Orthorhombic MoVSi from first principles

This crystal was modelled from MoCoSi (Pnma) by replacing Co by V.

Structure relaxed by r2SCAN in our DFT code. Also run on that structure: the hybrid HSE06 (our DFT code) and the hybrid HSEsol+SOC (our DFT code). Relaxed separately: PBEsol (our DFT code).

Computing times, on virtual CPUs of a shared AMD EPYC server
Method | k-points | One run
r2SCAN (our DFT code) | 5×9×5 | 62 s on 1 CPU
r2SCAN (VASP) | 5×9×5 | not given
PBEsol (our DFT code) | 5×9×5 | 28 s on 1 CPU
mBEEF (VASP) | 5×9×5 | not given
HSE06 (our DFT code) | 5×9×5 | 63 s on 6 CPUs
HSEsol+SOC (our DFT code) | 5×9×5 | 3.4 min on 16 CPUs
One run is the wall time to compute the 12-atom cell from scratch, at fixed geometry with those k-points, plus any analysis of its bands, orbitals and charges, which differs between methods.

The cell's proportions changed by 28% as it relaxed. HSE06 tends to make a metal's bands too wide and its moments too large, so a GGA is often nearer to measurement. HSEsol+SOC tends to make a metal's bands too wide and its moments too large, so a GGA is often nearer to measurement. HSEsol is HSE06's screened hybrid on PBEsol in place of PBE. The density of states is a broadened average over interpolated bands, and can be 20% or more from the value at the Fermi level itself.

Property | Method and value
Formation energy (eV/atom) | r2SCAN gives −0.452, PBEsol gives −0.472
Volume per atom (Å³) | r2SCAN gives 13.71, PBEsol gives 13.51
Bulk modulus (GPa) | PBEsol gives 231
Density of states within 0.4 eV of E_F (states/eV per atom) | r2SCAN gives 0.63, HSE06 gives 0.48, PBEsol gives 0.65, HSEsol+SOC gives 0.48
Shear modulus (GPa) | PBEsol gives 104
Debye temperature from elasticity (K) | PBEsol gives 532

It has no band gap in r2SCAN, and the states at the Fermi level are mainly V d and Mo d. It has none in HSE06 or HSEsol+SOC either.

At 0 K, the machine-learned potential PET-OMat-S finds no imaginary vibration in a supercell of 24 atoms.

The crystal is orthorhombic, Pnma (No. 62), with a = 6.458 Å, b = 3.263 Å, c = 7.808 Å. Its sites are Si 4c (0.252, 1/4, 0.141); V 4c (0.130, 1/4, 0.439); Mo 4c (0.043, 1/4, 0.837).